Relaxed structures: K2CoI4

Biaxial strain was applied to K2CoI4 in the (001) plane. Positive strain is tensile. Indices refer to the conventional cell of the ordered crystal (P21/m). The atoms and the rest of the lattice relaxed, so that the only stress is the imposed one.

K2CoI4 (P21/m), spin-polarized, relaxed in PBEsol (VASP):
{"group": "P2_1/m", "cell": {"a": 7.534, "b": 7.912, "c": 9.682, "beta": 108.82}, "sites": [["Co", "2e", 0.2095, 0.25, 0.2948], ["I", "2e", 0.3853, 0.25, 0.5667], ["I", "2e", 0.4117, 0.25, 0.13], ["I", "4f", 0.0097, 0.0025, 0.7663], ["K", "2e", 0.2155, 0.75, 0.5477], ["K", "2e", 0.271, 0.75, 0.0743]]}

K2CoI4 (P21/m), -0.8% biaxial strain in the (001) plane, spin-polarized, relaxed in PBEsol (VASP):
{"group": "P2_1/m", "cell": {"a": 7.474, "b": 7.849, "c": 9.775, "beta": 108.98}, "sites": [["Co", "2e", 0.208, 0.25, 0.2933], ["I", "2e", 0.382, 0.25, 0.5638], ["I", "2e", 0.4155, 0.25, 0.1334], ["I", "4f", 0.0135, 0.0036, 0.7693], ["K", "2e", 0.2115, 0.75, 0.5451], ["K", "2e", 0.2753, 0.75, 0.0768]]}

K2CoI4 (P21/m), +0.8% biaxial strain in the (001) plane, spin-polarized, relaxed in PBEsol (VASP):
{"group": "P2_1/m", "cell": {"a": 7.595, "b": 7.975, "c": 9.604, "beta": 108.69}, "sites": [["Co", "2e", 0.2103, 0.25, 0.2954], ["I", "2e", 0.3873, 0.25, 0.5686], ["I", "2e", 0.4094, 0.25, 0.1278], ["I", "4f", 0.0066, 0.0013, 0.7646], ["K", "2e", 0.2181, 0.75, 0.5493], ["K", "2e", 0.2684, 0.75, 0.0728]]}

K2CoI4 (P21/m), +1.6% biaxial strain in the (001) plane, spin-polarized, relaxed in PBEsol (VASP):
{"group": "P2_1/m", "cell": {"a": 7.656, "b": 8.038, "c": 9.521, "beta": 108.55}, "sites": [["Co", "2e", 0.2121, 0.25, 0.2967], ["I", "2e", 0.3905, 0.25, 0.5713], ["I", "2e", 0.4066, 0.25, 0.1248], ["I", "4f", 0.0028, 0.5, 0.762], ["K", "2e", 0.2216, 0.75, 0.5516], ["K", "2e", 0.2644, 0.75, 0.0706]]}

K2CoI4 (P21/m), +1.6% biaxial strain in the (001) plane, other dimensions held, spin-polarized, relaxed in PBEsol (VASP):
{"group": "P2_1/m", "cell": {"a": 7.655, "b": 8.038, "c": 9.698, "beta": 109.09}, "sites": [["Co", "2e", 0.2121, 0.25, 0.2959], ["I", "2e", 0.3902, 0.25, 0.5673], ["I", "2e", 0.409, 0.25, 0.1297], ["I", "4f", 0.0035, 0.0001, 0.7637], ["K", "2e", 0.2168, 0.75, 0.5496], ["K", "2e", 0.2662, 0.75, 0.0718]]}
